Crystal record: Sr3Au2Fe2O5Se2 (I4/mmm)

This crystal was built from Sr3Cu2Fe2O5Se2 (I4/mmm) by replacing Cu by Au.

Method
Structure relaxed by PBEsol in the program Quantum ESPRESSO. Also run on that structure: r2SCAN+SOC (VASP) and PBEsol+U (VASP; U = 4 eV on Fe d, U = 4 eV on Cu d).

Computing times, on virtual CPUs of a shared Intel Xeon server
Method | k-points | One run
PBEsol (Quantum ESPRESSO) | 7×7×7 | 6.5 min on 16 CPUs
PBEsol+U (VASP) | 7×7×7 | not given
r2SCAN (VASP) | 7×7×7 | not given
r2SCAN+SOC (VASP) | 7×7×7 | not given
TASK (VASP) | 7×7×7 | not given
HSE06 (VASP) | 4×4×4 | not given
One run is the wall time to compute the 14-atom cell from scratch, at fixed geometry with those k-points, plus any analysis of its bands, orbitals and charges, which differs between methods.

A machine-learned potential finds that this structure, once disturbed, distorts and gains at least 50 meV per atom. The density of states is a broadened average over interpolated bands, and can be 20% or more from the value at the Fermi level itself. The spins were started parallel, and another order may lie lower.

Structure
data_Sr3Au2Fe2O5Se2
_symmetry_space_group_name_H-M 'I4/mmm'
_symmetry_Int_Tables_number 139
_cell_length_a 3.933
_cell_length_b 3.933
_cell_length_c 27.674
_cell_angle_alpha 90
_cell_angle_beta 90
_cell_angle_gamma 90
loop_
_atom_site_label
_atom_site_fract_x
_atom_site_fract_y
_atom_site_fract_z
O1 0 0 0.5
O2 0 0.5 0.073
Fe1 0 0 0.4324
Au1 0 0.5 0.25
Se1 0 0 0.3216
Sr1 0 0 0
Sr2 0 0 0.1302

Properties
Method | Formation energy (eV/atom) | Spin moment per atom (μB) | Volume per atom (Å³) | Density of states within 0.4 eV of E_F (states/eV per atom)
PBEsol | −1.593 | 0.55 | 15.28 | 0.31
r2SCAN+SOC | n/a | 0.64 | n/a | 0.18
PBEsol+U | n/a | 0.71 | n/a | 0.15

It has no band gap in PBEsol, and the states at the Fermi level are mainly Fe d. The machine-learned potential PET-OMat-S disagrees on the volume per atom, giving 16.65 Å³. PBEsol+DMFT in the program w2dynamics has no result, as its moments came out too far above those with which the cell was relaxed.

Stability
At 0 K, the machine-learned potential PET-OMat-S finds it unstable, with imaginary vibration at the zone centre (down to 62i cm⁻¹).